Relaxed structures: CrNiTe2

The outermost plane of Te on both faces of a (11-20) film of CrNiTe2 was replaced by S or Se. The film has 16 atoms in its cell. They relaxed, at the in-plane lattice that an earlier step gave it.

A (11-20) film of CrNiTe2, about 8 Å thick, spin-polarized, relaxed in PBE:
16
Lattice="5.743 0 0 0 6.9564 0 0 0 19.0246" pbc="T T F"
Te 1.556 1.358 6.363
Te 4.187 5.598 6.363
Cr 0 3.478 6.85
Ni 2.872 3.478 6.97
Cr 0 0 8.244
Ni 2.872 0 8.368
Te 4.282 2.25 8.656
Te 1.461 4.706 8.656
Te 1.461 1.228 10.369
Te 4.282 5.729 10.369
Ni 2.872 3.478 10.656
Cr 0 3.478 10.781
Ni 2.872 0 12.055
Cr 0 0 12.175
Te 4.187 2.12 12.661
Te 1.556 4.836 12.661

A (11-20) film of CrNiTe2, about 8 Å thick, with S for the outermost Te, spin-polarized, relaxed in PBE (doubtful):
16
Lattice="5.743 0 0 0 6.9564 0 0 0 19.2973" pbc="T T F"
S 1.301 1.977 6.162
S 4.442 4.979 6.162
Cr 0 0 6.748
Ni 2.872 3.478 6.984
Cr 0 3.478 7.155
Te 4.201 1.643 8.321
Te 1.542 5.313 8.321
Ni 2.872 3.478 9.547
Ni 2.872 0 9.75
Te 1.542 1.835 10.976
Te 4.201 5.121 10.976
Cr 0 0 12.142
Ni 2.872 0 12.313
Cr 0 3.478 12.55
S 4.442 1.501 13.136
S 1.301 5.455 13.136

A (11-20) film of CrNiTe2, about 8 Å thick, with Se for the outermost Te, spin-polarized, relaxed in PBE:
16
Lattice="5.743 0 0 0 6.9564 0 0 0 19.2973" pbc="T T F"
Se 1.513 1.531 6.684
Se 4.23 5.426 6.684
Cr 0 3.478 7.031
Ni 2.872 3.478 7.169
Cr 0 0 8.233
Ni 2.872 0 8.547
Te 4.29 2.236 8.831
Te 1.453 4.72 8.831
Te 1.453 1.242 10.466
Te 4.29 5.714 10.466
Ni 2.872 3.478 10.751
Cr 0 3.478 11.064
Ni 2.872 0 12.128
Cr 0 0 12.266
Se 4.23 1.948 12.614
Se 1.513 5.009 12.614
